HfZrNbGeO8 (Pm)

This crystal was derived from HfZrTi2O8 (Pm; itself made from ZrO2 by substitution) by replacing Ti by Nb, then replacing 50% of the Nb by Ge in an ordered pattern.

PBEsol: plane-wave DFT (VASP), gave the structure

Computing times, on virtual CPUs of a shared server
Method | k-points | One run
PBEsol (VASP) | 6×9×4 | 5.6 min on 2 CPUs
r2SCAN (VASP) | 6×9×4 | 4.5 min on 6 CPUs
One run is the wall time to compute the 12-atom cell from scratch, at fixed geometry with those k-points, plus any analysis of its bands, orbitals and charges, which differs between methods.

A machine-learned potential finds that this structure, once disturbed, distorts and gains at least 77 meV per atom. The density of states is a broadened average over interpolated bands, and can be 20% or more from the value at the Fermi level itself.

The crystal is monoclinic (Pm). Its primitive cell in extended XYZ format, in Å:
12
Lattice="1.2731 0 5.205 0 3.4651 0 -7.3932 0 0.3048" pbc="T T T"
O -6.374 1.733 3.627
O 0.027 1.733 0.769
O -1.449 0 1.832
O -0.792 0 4.324
O -2.779 1.733 3.772
O -3.567 1.733 1.151
O -5.012 0 2.003
O -4.534 0 4.425
Ge -0.357 0 0.024
Nb -4.602 1.733 2.955
Zr -2.69 0 5.308
Hf -0.896 1.733 2.717

Method | Formation energy (eV/atom) | Volume per atom (Å³) | Density of states within 0.4 eV of E_F (states/eV per atom)
PBEsol | −2.796 | 11.22 | 0.22

It has no band gap in PBEsol, and the states at the Fermi level are mainly Nb d, O p and Ge s. Local-orbital WC in the program SIESTA has no result, as its relaxation didn't settle in 14 steps. The machine-learned potential MACE-MPA-0 has no result, as it relaxes the crystal to another structure.